SiGeSe4O12 (P-1)

This crystal was built from GeSe2O6 (P21/c) by replacing 50% of the Ge by Si in an ordered pattern.

Structure relaxed by r2SCAN in a DFT program. Also run on that structure: the hybrid HSE06. Relaxed separately: PBEsol.

Computing times, on virtual CPUs of a shared AMD EPYC server
Method | k-points | One run
r2SCAN | 5×3×3 | 60 s on 1 CPU
PBEsol | 5×3×3 | 31 s on 1 CPU
r2SCAN+D3(BJ) | 5×3×3 | 42 s on 1 CPU
HSE06 | 3×2×2 | 61 s on 1 CPU
DSH | 3×2×2 | 79 s on 1 CPU
One run is the wall time to compute the 18-atom cell from scratch, at fixed geometry with those k-points, plus any analysis of its bands, orbitals and charges, which differs between methods. One run of DSH leaves out the run for its permittivity.

The crystal is triclinic (P-1). Its primitive cell in extended XYZ format, in Å:
18
Lattice="-2.8024 -0.0373 4.1324 -0.0428 -6.8375 0.0312 8.7008 0.0559 -0.0066" pbc="T T T"
O 5.809 -3.983 0.796
O 0.047 -2.836 3.361
O 4.32 -0.631 3.325
O 1.536 -6.188 0.832
O 0.02 -1.468 1.2
O 5.836 -5.35 2.957
O 1.604 -4.79 2.971
O 4.251 -2.029 1.186
O 3.396 -4.448 1.107
O 2.459 -2.371 3.05
O -1.837 -1.125 2.944
O 7.692 -5.694 1.213
Si 4.329 -3.391 0.012
Ge 0 0 0
Se 1.68 -4.541 1.282
Se 4.176 -2.278 2.875
Se -0.114 -1.197 2.88
Se 5.97 -5.622 1.277

Property | r2SCAN | HSE06 | PBEsol
Band gap (eV) | 5.05 | 6.18 | 4.32
Formation energy (eV/atom) | −1.292 | n/a | −1.292
Volume per atom (Å³) | 13.65 | n/a | 13.48
Mean static permittivity | 7.2 | n/a | 8.2
Bulk modulus (GPa) | n/a | n/a | 43
Mean electronic permittivity | 3.29 | n/a | 3.63

In r2SCAN the valence edge is mainly O p; the conduction edge is mainly Se p and O p. The hybrid DSH in a DFT program disagrees on the band gap, giving 7.93 eV.

At 0 K, r2SCAN finds no imaginary vibration at the zone centre.